Relaxed structures: MgHg2SeTe2

The amount of Ag in MgHg2SeTe2 was varied, by putting it in place of one Hg atom (next to 3 Se and 1 Te) in cells of 24 and 12 atoms. In each cell the atoms and the lattice relaxed.

MgHg2SeTe2 (P3m1), relaxed in r2SCAN (VASP):
{"group": "P3m1", "cell": {"a": 4.545, "c": 10.99}, "sites": [["Hg", "1b", "1/3", "2/3", 0.0041], ["Hg", "1c", "2/3", "1/3", 0.6508], ["Mg", "1a", 0, 0, 0.3456], ["Se", "1a", 0, 0, 0.5788], ["Te", "1b", "1/3", "2/3", 0.2616], ["Te", "1c", "2/3", "1/3", 0.9091]]}

MgHg2SeTe2 (P3m1), relaxed in PBE+D3(BJ) (SIESTA):
{"group": "P3m1", "cell": {"a": 4.559, "c": 11.028}, "sites": [["Hg", "1b", "1/3", "2/3", 0.005], ["Hg", "1c", "2/3", "1/3", 0.6483], ["Mg", "1a", 0, 0, 0.3459], ["Se", "1a", 0, 0, 0.5798], ["Te", "1b", "1/3", "2/3", 0.2627], ["Te", "1c", "2/3", "1/3", 0.9082]]}

Ag substituting for Hg (next to 3 Se and 1 Te) in MgHg2SeTe2 (P3m1), 12.5% Ag, relaxed in r2SCAN (VASP):
{"group": "P3m1", "cell": {"a": 9.004, "c": 11.041}, "sites": [["Ag", "1a", 0, 0, 0.6442], ["Hg", "1b", "1/3", "2/3", 0.001], ["Hg", "3d", 0.008, 0.504, 0.6465], ["Hg", "3d", 0.3244, 0.1622, 0.0086], ["Mg", "1c", "2/3", "1/3", 0.3506], ["Mg", "3d", 0.1679, 0.3359, 0.3499], ["Se", "1c", "2/3", "1/3", 0.5821], ["Se", "3d", 0.1643, 0.3286, 0.5804], ["Te", "1a", 0, 0, 0.8982], ["Te", "1b", "1/3", "2/3", 0.2573], ["Te", "3d", 0.3331, 0.1666, 0.2629], ["Te", "3d", 0.5018, 0.0036, 0.9073]]}

Ag substituting for Hg (next to 3 Se and 1 Te) in MgHg2SeTe2 (P3m1), 12.5% Ag, relaxed in PBE (VASP):
{"group": "P3m1", "cell": {"a": 9.101, "c": 11.154}, "sites": [["Ag", "1a", 0, 0, 0.6465], ["Hg", "1b", "1/3", "2/3", 0.0028], ["Hg", "3d", 0.008, 0.504, 0.6453], ["Hg", "3d", 0.326, 0.163, 0.0079], ["Mg", "1c", "2/3", "1/3", 0.3499], ["Mg", "3d", 0.1676, 0.3352, 0.3499], ["Se", "1c", "2/3", "1/3", 0.5814], ["Se", "3d", 0.1634, 0.3269, 0.5805], ["Te", "1a", 0, 0, 0.8993], ["Te", "1b", "1/3", "2/3", 0.2591], ["Te", "3d", 0.3331, 0.1666, 0.2629], ["Te", "3d", 0.5013, 0.0026, 0.9071]]}

Ag substituting for Hg (next to 3 Se and 1 Te) in MgHg2SeTe2 (P3m1), 12.5% Ag, relaxed in PBE+D3(BJ) (SIESTA):
{"group": "P3m1", "cell": {"a": 9.03, "c": 11.089}, "sites": [["Ag", "1a", 0, 0, 0.6404], ["Hg", "1b", "1/3", "2/3", 0], ["Hg", "3d", 0.007, 0.5035, 0.6453], ["Hg", "3d", 0.3229, 0.1614, 0.0103], ["Mg", "1c", "2/3", "1/3", 0.3512], ["Mg", "3d", 0.1687, 0.3373, 0.3506], ["Se", "1c", "2/3", "1/3", 0.5832], ["Se", "3d", 0.1645, 0.3289, 0.5812], ["Te", "1a", 0, 0, 0.8953], ["Te", "1b", "1/3", "2/3", 0.2562], ["Te", "3d", 0.3327, 0.1663, 0.2643], ["Te", "3d", 0.5025, 0.0049, 0.9063]]}

Ag substituting for Hg (next to 3 Se and 1 Te) in MgHg2SeTe2 (P3m1), 25% Ag, relaxed in r2SCAN (VASP):
12
Lattice="2.2481 -3.8939 0 -4.4963 0 0 0 0 -21.8623" pbc="T T T"
Te -2.248 -1.298 -20.896
Hg -2.248 -1.298 -18.068
Se 0 -2.596 -17.226
Mg 0 -2.596 -14.656
Te 0 0 -13.71
Hg 0 0 -10.867
Te -2.248 -1.298 -9.786
Ag -2.248 -1.298 -6.917
Se 0 -2.596 -6.501
Mg 0 -2.596 -3.967
Te 0 0 -2.948
Hg 0 0 -0.166

Ag substituting for Hg (next to 3 Se and 1 Te) in MgHg2SeTe2 (P3m1), 25% Ag, relaxed in PBE (VASP):
12
Lattice="2.2705 -3.9326 0 -4.5409 0 0 0 0 -22.0979" pbc="T T T"
Te -2.27 -1.311 -21.122
Hg -2.27 -1.311 -18.257
Se 0 -2.622 -17.406
Mg 0 -2.622 -14.811
Te 0 0 -13.857
Hg 0 0 -10.985
Te -2.27 -1.311 -9.887
Ag -2.27 -1.311 -7.003
Se 0 -2.622 -6.569
Mg 0 -2.622 -4.011
Te 0 0 -2.986
Hg 0 0 -0.17

Ag substituting for Hg (next to 3 Se and 1 Te) in MgHg2SeTe2 (P3m1), 25% Ag, relaxed in PBE+D3(BJ) (SIESTA):
12
Lattice="2.2587 -3.9122 0 -4.5174 0 0 0 0 -21.8604" pbc="T T T"
Te -2.259 -1.304 -20.898
Hg -2.259 -1.304 -18.042
Se 0 -2.608 -17.228
Mg 0 -2.608 -14.645
Te 0 0 -13.7
Hg 0 0 -10.847
Te -2.259 -1.304 -9.747
Ag -2.259 -1.304 -6.853
Se 0 -2.608 -6.552
Mg 0 -2.608 -4.001
Te 0 0 -2.994
Hg 0 0 -0.191
